KTcCl6 (R-3m)

The starting structure is a calculated one from the Alexandria database (agm005734039).

How was it computed?
Structure relaxed by r2SCAN in the program VASP. Relaxed separately: PBEsol (VASP) and the machine-learned potential PET-MAD-S 1.6.

Computing times, on virtual CPUs of a shared AMD EPYC server
Method | k-points | One run
r2SCAN (VASP) | 6×6×6 | 5.1 min on 1 CPU
PBEsol (VASP) | 6×6×6 | 1.7 min on 1 CPU
PET-MAD-S 1.6 | n/a | under 1 s on 1 CPU
One run is the wall time to compute the 8-atom cell from scratch, at fixed geometry with those k-points, plus any analysis of its bands, orbitals and charges, which differs between methods.

The density of states is a broadened average over interpolated bands, and can be 20% or more from the value at the Fermi level itself. The k-mesh alone can make changes of about 3% in the density of states, so its trend here is hardly resolved.

What does the calculation predict?
Property | r2SCAN | PBEsol | PET-MAD-S 1.6
Formation energy (eV/atom) | −1.093 | −0.960 | −1.134
Volume per atom (Å³) | 25.95 | 25.05 | 25.90
Bulk modulus (GPa) | n/a | 16 | 19
Density of states at E_F (states/eV per atom) | 1.37 | 1.30 | n/a
Shear modulus (GPa) | n/a | 4 | 6
Debye temperature from elasticity (K) | n/a | 137 | 166

It has no band gap in r2SCAN, and the states at the Fermi level are mainly Tc d and Cl p. The hybrid HSE06 in the program VASP has no result, as it failed a test of convergence. PBEsol+DMFT in the program w2dynamics has no result, as its self-consistent loop didn't settle.

What is known of its stability?
At 0 K, PBEsol finds it unstable, with imaginary vibration at the zone centre (down to 26i cm⁻¹).

Where are the atoms?
The crystal is trigonal (R-3m). Its primitive cell in extended XYZ format, in Å:
8
Lattice="2.6731 4.63 2.7961 -5.3462 0 2.7961 2.6731 -4.63 2.7961" pbc="T T T"
Cl 1.88 0 5.527
Cl -1.88 0 2.861
Cl -0.94 1.628 5.527
Cl 0.94 -1.628 2.861
Cl -0.94 -1.628 5.527
Cl 0.94 1.628 2.861
K 0 0 0
Tc 0 0 4.194